Relaxed structures: KFeSSe

One point defect at a time was put into KFeSSe: K vacancy (site 1 of 2); Fe vacancy (site 2 of 2). The perfect cell has 48 atoms. Its lattice was held, and the atoms relaxed.

KFeSSe (P2), spin-polarized, relaxed in PBEsol:
{"group": "P2", "cell": {"a": 5.287, "b": 11.323, "c": 7.009, "beta": 111.85}, "sites": [["Fe", "1a", 0, 0.6459, 0], ["Fe", "1b", 0, 0.1478, 0.5], ["Fe", "1c", 0.5, 0.6478, 0], ["Fe", "1d", 0.5, 0.1459, 0.5], ["K", "1a", 0, 0.0001, 0], ["K", "1b", 0, 0.7799, 0.5], ["K", "1c", 0.5, 0.2799, 0], ["K", "1d", 0.5, 0.5001, 0.5], ["S", "2e", 0.1586, 0.2532, 0.3112], ["S", "2e", 0.3414, 0.7532, 0.1887], ["Se", "2e", 0.1496, 0.5277, 0.7953], ["Se", "2e", 0.3504, 0.0276, 0.7048]]}

A neutral K vacancy (site 1 of 2) in KFeSSe (P2), 48-atom cell, spin-polarized, relaxed in r2SCAN:
47
Lattice="2.9057 0 10.1627 9.4228 0 -5.1226 0 11.5823 0" pbc="T T T"
Se 6.481 0.322 -3.359
K 8.413 3.155 -2.768
Fe 4.711 1.66 -2.561
Fe 8.351 7.458 -2.565
K 4.711 9.028 -2.561
Se 10.212 0.418 -1.892
Se 6.585 6.081 -1.807
S 5.387 2.841 -0.801
S 1.703 8.598 -0.78
S 8.966 8.671 -0.801
K 7.287 0.004 -0.088
K 3.658 5.808 -0.053
Fe 3.684 1.67 0.014
Fe 0 7.412 0
Fe 7.278 7.458 -0.015
S 9.158 2.926 0.666
S 5.588 8.717 0.71
S 2.096 3.007 0.794
Se 0.723 6.104 1.824
Se 7.971 6.182 1.841
Se 4.37 0.376 1.86
K 2.446 9.151 2.415
Fe 9.736 1.771 2.477
K 6.164 3.3 2.52
Fe 6.164 7.554 2.52
Fe 2.593 1.771 2.563
K 9.883 9.151 2.625
Se 7.958 0.376 3.18
Se 11.606 6.104 3.217
Se 4.357 6.182 3.199
S 10.232 3.007 4.247
S 6.741 8.717 4.33
S 3.17 2.926 4.374
Fe 8.644 1.67 5.026
K 5.042 0.004 5.128
Fe 1.453 1.704 5.081
K 1.453 5.784 5.081
K 8.671 5.808 5.093
Fe 5.05 7.458 5.056
S 6.942 2.841 5.841
S 10.626 8.598 5.821
S 3.363 8.671 5.841
Se 5.743 6.081 6.847
Se 2.116 0.418 6.933
Fe 3.977 7.458 7.605
K 3.915 3.155 7.808
Se 5.847 0.322 8.399

A neutral K vacancy (site 1 of 2) in KFeSSe (P2), 48-atom cell, spin-polarized, relaxed in PBEsol:
47
Lattice="2.934 0 9.8007 9.0857 0 -4.8175 0 11.3229 0" pbc="T T T"
Se 6.278 0.311 -3.209
K 8.131 3.079 -2.563
Fe 4.543 1.604 -2.409
Fe 8.093 7.293 -2.365
K 4.543 8.826 -2.409
Se 9.889 0.388 -1.694
Se 6.374 5.928 -1.644
S 1.631 8.472 -0.774
S 5.253 2.802 -0.747
S 8.71 8.5 -0.675
K 3.556 5.679 -0.019
Fe 0 7.29 0
K 7.072 11.315 -0.018
Fe 3.601 1.671 0.058
Fe 7.067 7.31 0.07
S 8.864 2.863 0.743
S 2.046 2.95 0.822
S 5.418 8.52 0.78
Se 0.76 5.964 1.733
Se 4.303 0.347 1.804
Se 7.772 6.003 1.829
K 2.433 8.925 2.359
Fe 2.573 1.711 2.503
Fe 9.446 1.711 2.481
K 6.01 3.213 2.492
Fe 6.01 7.338 2.492
K 9.587 8.925 2.624
Se 7.717 0.347 3.179
Se 4.248 6.003 3.155
Se 11.26 5.964 3.25
S 3.155 2.863 4.24
S 9.974 2.95 4.161
S 6.602 8.52 4.203
Fe 1.467 1.681 4.9
Fe 8.418 1.671 4.925
K 1.467 5.632 4.9
Fe 4.953 7.31 4.913
K 8.464 5.679 5.002
K 4.948 11.315 5.001
S 6.766 2.802 5.73
S 3.309 8.5 5.658
S 10.388 8.472 5.757
Se 5.646 5.928 6.627
Se 2.131 0.388 6.678
Fe 3.927 7.293 7.348
K 3.889 3.079 7.546
Se 5.741 0.311 8.192

A neutral Fe vacancy (site 2 of 2) in KFeSSe (P2), 48-atom cell, spin-polarized, relaxed in r2SCAN:
47
Lattice="2.9057 0 10.1627 9.4228 0 -5.1226 0 11.5823 0" pbc="T T T"
Se 6.628 0.408 -3.298
K 8.545 3.247 -2.77
Fe 8.33 7.513 -2.578
K 4.739 9.063 -2.575
Fe 4.821 1.709 -2.473
Se 6.571 6.113 -1.84
S 8.935 8.717 -0.796
S 1.675 8.725 -0.745
S 5.338 2.682 -0.516
Fe 3.394 1.709 -0.063
K 0.115 0.017 0.014
K 3.624 5.649 -0.02
Fe 7.25 7.462 -0.027
K 7.25 11.519 -0.027
S 1.771 2.986 0.425
S 9.163 2.682 0.461
S 5.566 8.717 0.741
Se 0.688 6.13 1.808
Se 7.93 6.113 1.785
Se 3.56 0.374 1.955
Fe 9.68 1.709 2.418
Fe 6.171 7.513 2.523
K 2.539 8.809 2.534
K 9.762 9.063 2.52
K 5.956 3.247 2.715
Se 1.518 0.374 3.113
Se 7.873 0.408 3.243
Se 11.614 6.19 3.19
Se 4.39 6.13 3.26
S 10.263 3.003 4.136
S 6.779 8.698 4.304
S 3.307 2.986 4.642
Fe 12.318 7.472 5.03
K 4.963 0.017 5.054
Fe 1.684 1.709 5.131
Fe 8.703 1.73 5.054
K 1.454 5.649 5.088
K 8.703 5.838 5.054
Fe 5.089 7.472 5.078
S 3.404 8.725 5.812
S 10.628 8.698 5.804
S 7.143 3.003 5.972
Se 5.793 6.19 6.917
Se 2.122 0.343 6.997
K 3.992 3.335 7.615
Fe 3.992 7.562 7.615
Se 5.862 0.343 8.233

A neutral Fe vacancy (site 2 of 2) in KFeSSe (P2), 48-atom cell, spin-polarized, relaxed in PBEsol (doubtful):
47
Lattice="2.934 0 9.8007 9.0857 0 -4.8175 0 11.3229 0" pbc="T T T"
Se 6.36 0.336 -3.121
Fe 4.601 1.664 -2.415
K 8.224 3.118 -2.427
Fe 8.062 7.311 -2.386
Se 6.337 5.945 -1.677
S 8.684 8.517 -0.685
S 1.635 8.558 -0.723
S 5.155 2.763 -0.622
Fe 3.369 1.682 -0.119
K 3.513 5.565 0.03
K 0.155 0.032 0.129
Fe 7.035 7.303 0.055
K 7.035 11.278 0.055
S 1.792 2.899 0.53
S 8.915 2.763 0.733
S 5.387 8.517 0.795
Se 3.487 0.397 1.692
Se 0.703 5.939 1.7
Se 7.733 5.945 1.787
Fe 9.47 1.664 2.525
K 5.846 3.118 2.538
Fe 6.009 7.311 2.496
K 2.492 8.619 2.464
K 9.511 8.851 2.532
Se 7.711 0.336 3.232
Se 1.498 0.397 3.236
Se 4.282 5.939 3.228
Se 11.286 6.034 3.221
S 10.082 2.917 4.17
S 6.628 8.527 4.179
S 3.193 2.899 4.398
K 4.83 0.032 4.799
K 1.471 5.565 4.898
Fe 4.99 7.331 4.936
Fe 1.616 1.682 5.047
Fe 8.502 1.685 4.956
K 8.502 5.683 4.956
Fe 12.014 7.331 4.975
S 6.922 2.917 5.741
S 10.376 8.527 5.732
S 3.349 8.558 5.651
Se 5.718 6.034 6.69
Se 2.186 0.332 6.789
K 3.959 3.271 7.364
Fe 3.959 7.38 7.364
K 7.493 8.851 7.379
Se 5.733 0.332 7.94
